Relaxed structures: Nb6Ni7

The outermost plane of Nb on both faces of a (10-11) film of Nb6Ni7 was replaced by Ti, Zr or Ta. The film has 26 atoms in its cell. They relaxed, at the in-plane lattice that an earlier step gave it.

A (10-11) film of Nb6Ni7, about 8 Å thick, relaxed in PBEsol:
26
Lattice="4.8192 0 0 -2.4096 8.7988 0 0 0 20.8374" pbc="T T F"
Nb 2.41 5.293 6.673
Ni 0 6.278 6.722
Nb 2.41 7.967 7.166
Nb 0 3.856 7.679
Ni 1.181 1.443 8.024
Ni 3.638 1.443 8.024
Ni 0 8.157 8.272
Ni -1.206 6.085 8.765
Ni 1.206 6.085 8.765
Nb 2.41 3.641 9.004
Nb 2.41 8.264 9.809
Ni 2.41 1.049 10.026
Nb 0 2.161 10.187
Nb 0 4.659 10.65
Ni 2.41 5.771 10.811
Nb 0 7.354 11.028
Nb 2.41 3.178 11.833
Ni 1.206 0.735 12.072
Ni 3.613 0.735 12.072
Ni 2.41 7.461 12.565
Ni -1.181 5.376 12.813
Ni 1.181 5.376 12.813
Nb 0 2.964 13.158
Nb 0 7.651 13.672
Ni 0 0.541 14.115
Nb 2.41 1.526 14.164

A (10-11) film of Nb6Ni7, about 8 Å thick, relaxed in r2SCAN:
26
Lattice="4.8192 0 0 -2.4096 8.7988 0 0 0 20.8374" pbc="T T F"
Nb 2.41 5.308 6.615
Ni 0 6.285 6.697
Nb 2.41 7.982 7.121
Nb 0 3.848 7.642
Ni 1.183 1.441 8.018
Ni 3.636 1.441 8.018
Ni 0 8.158 8.25
Ni -1.205 6.084 8.745
Ni 1.205 6.084 8.745
Nb 2.41 3.648 8.985
Nb 2.41 8.257 9.79
Ni 2.41 1.043 10.03
Nb 0 2.16 10.192
Nb 0 4.66 10.646
Ni 2.41 5.776 10.808
Nb 0 7.362 11.047
Nb 2.41 3.171 11.852
Ni 1.205 0.736 12.092
Ni 3.614 0.736 12.092
Ni 2.41 7.46 12.587
Ni -1.183 5.378 12.819
Ni 1.183 5.378 12.819
Nb 0 2.972 13.195
Nb 0 7.637 13.716
Ni 0 0.535 14.14
Nb 2.41 1.512 14.222

A (10-11) film of Nb6Ni7, about 8 Å thick, with Ti for the outermost Nb, relaxed in PBEsol:
26
Lattice="4.8192 0 0 -2.4096 8.7988 0 0 0 20.4924" pbc="T T F"
Ti 2.41 5.267 6.516
Ni 0 6.262 6.548
Nb 2.41 8.012 7.038
Nb 0 3.847 7.543
Ni 1.184 1.44 7.855
Ni 3.635 1.44 7.855
Ni 0 8.145 8.111
Ni -1.214 6.08 8.562
Ni 1.214 6.08 8.562
Nb 2.41 3.648 8.857
Nb 2.41 8.268 9.651
Ni 2.41 1.049 9.868
Nb 0 2.158 10.016
Nb 0 4.662 10.476
Ni 2.41 5.77 10.625
Nb 0 7.35 10.841
Nb 2.41 3.172 11.635
Ni 1.214 0.74 11.931
Ni 3.605 0.74 11.931
Ni 2.41 7.474 12.381
Ni -1.184 5.38 12.638
Ni 1.184 5.38 12.638
Nb 0 2.973 12.949
Nb 0 7.607 13.454
Ni 0 0.558 13.945
Ti 2.41 1.553 13.977

A (10-11) film of Nb6Ni7, about 8 Å thick, with Ti for the outermost Nb, relaxed in r2SCAN:
26
Lattice="4.8192 0 0 -2.4096 8.7988 0 0 0 20.4924" pbc="T T F"
Ti 2.41 5.277 6.463
Ni 0 6.265 6.521
Nb 2.41 8.029 6.991
Nb 0 3.836 7.504
Ni 1.186 1.437 7.848
Ni 3.633 1.437 7.848
Ni 0 8.144 8.089
Ni -1.212 6.078 8.54
Ni 1.212 6.078 8.54
Nb 2.41 3.653 8.839
Nb 2.41 8.258 9.619
Ni 2.41 1.042 9.871
Nb 0 2.156 10.021
Nb 0 4.664 10.471
Ni 2.41 5.778 10.621
Nb 0 7.361 10.874
Nb 2.41 3.167 11.654
Ni 1.212 0.741 11.952
Ni 3.607 0.741 11.952
Ni 2.41 7.474 12.403
Ni -1.186 5.383 12.644
Ni 1.187 5.383 12.644
Nb 0 2.984 12.988
Nb 0 7.589 13.501
Ni 0 0.555 13.971
Ti 2.41 1.542 14.029

A (10-11) film of Nb6Ni7, about 8 Å thick, with Zr for the outermost Nb, relaxed in PBEsol:
26
Lattice="4.8192 0 0 -2.4096 8.7988 0 0 0 20.4924" pbc="T T F"
Zr 2.41 5.151 6.298
Ni 0 6.291 6.521
Nb 2.41 8.022 7.064
Nb 0 3.826 7.55
Ni 1.187 1.443 7.857
Ni 3.632 1.443 7.857
Ni 0 8.147 8.119
Ni -1.216 6.079 8.541
Ni 1.216 6.079 8.541
Nb 2.41 3.671 8.873
Nb 2.41 8.276 9.688
Ni 2.41 1.051 9.876
Nb 0 2.159 10.022
Nb 0 4.661 10.471
Ni 2.41 5.769 10.617
Nb 0 7.343 10.804
Nb 2.41 3.149 11.62
Ni 1.216 0.741 11.952
Ni 3.603 0.741 11.952
Ni 2.41 7.472 12.373
Ni -1.187 5.377 12.635
Ni 1.187 5.377 12.635
Nb 0 2.993 12.942
Nb 0 7.597 13.428
Ni 0 0.529 13.972
Zr 2.41 1.668 14.194

A (10-11) film of Nb6Ni7, about 8 Å thick, with Zr for the outermost Nb, relaxed in r2SCAN:
26
Lattice="4.8192 0 0 -2.4096 8.7988 0 0 0 20.4924" pbc="T T F"
Zr 2.41 5.158 6.234
Ni 0 6.301 6.496
Nb 2.41 8.036 7.02
Nb 0 3.82 7.517
Ni 1.19 1.44 7.851
Ni 3.63 1.44 7.851
Ni 0 8.146 8.102
Ni -1.215 6.077 8.52
Ni 1.215 6.077 8.52
Nb 2.41 3.676 8.853
Nb 2.41 8.267 9.657
Ni 2.41 1.044 9.878
Nb 0 2.157 10.026
Nb 0 4.663 10.467
Ni 2.41 5.776 10.614
Nb 0 7.351 10.836
Nb 2.41 3.144 11.64
Ni 1.215 0.742 11.973
Ni 3.604 0.742 11.973
Ni 2.41 7.472 12.39
Ni -1.19 5.379 12.641
Ni 1.19 5.379 12.641
Nb 0 3 12.976
Nb 0 7.582 13.472
Ni 0 0.519 13.996
Zr 2.41 1.662 14.259

A (10-11) film of Nb6Ni7, about 8 Å thick, with Ta for the outermost Nb, relaxed in PBEsol:
26
Lattice="4.8192 0 0 -2.4096 8.7988 0 0 0 20.4924" pbc="T T F"
Ta 2.41 5.293 6.54
Ni 0 6.26 6.538
Nb 2.41 7.995 6.992
Nb 0 3.836 7.501
Ni 1.182 1.438 7.854
Ni 3.637 1.438 7.854
Ni 0 8.153 8.093
Ni -1.206 6.087 8.587
Ni 1.206 6.087 8.587
Nb 2.41 3.633 8.838
Nb 2.41 8.263 9.631
Ni 2.41 1.044 9.857
Nb 0 2.159 10.02
Nb 0 4.661 10.472
Ni 2.41 5.776 10.635
Nb 0 7.356 10.861
Nb 2.41 3.187 11.655
Ni 1.206 0.732 11.905
Ni 3.613 0.732 11.905
Ni 2.41 7.466 12.399
Ni -1.182 5.381 12.638
Ni 1.182 5.381 12.638
Nb 0 2.983 12.992
Nb 0 7.623 13.501
Ni 0 0.559 13.954
Ta 2.41 1.527 13.952

A (10-11) film of Nb6Ni7, about 8 Å thick, with Ta for the outermost Nb, relaxed in r2SCAN:
26
Lattice="4.8192 0 0 -2.4096 8.7988 0 0 0 20.4924" pbc="T T F"
Ta 2.41 5.307 6.495
Ni 0 6.265 6.512
Nb 2.41 8.012 6.946
Nb 0 3.826 7.462
Ni 1.184 1.435 7.849
Ni 3.635 1.435 7.849
Ni 0 8.152 8.072
Ni -1.205 6.086 8.565
Ni 1.205 6.086 8.565
Nb 2.41 3.636 8.818
Nb 2.41 8.255 9.608
Ni 2.41 1.037 9.861
Nb 0 2.158 10.027
Nb 0 4.662 10.465
Ni 2.41 5.782 10.631
Nb 0 7.363 10.884
Nb 2.41 3.184 11.674
Ni 1.205 0.733 11.927
Ni 3.614 0.733 11.927
Ni 2.41 7.466 12.421
Ni -1.184 5.385 12.643
Ni 1.184 5.385 12.643
Nb 0 2.994 13.031
Nb 0 7.607 13.546
Ni 0 0.555 13.981
Ta 2.41 1.513 13.998
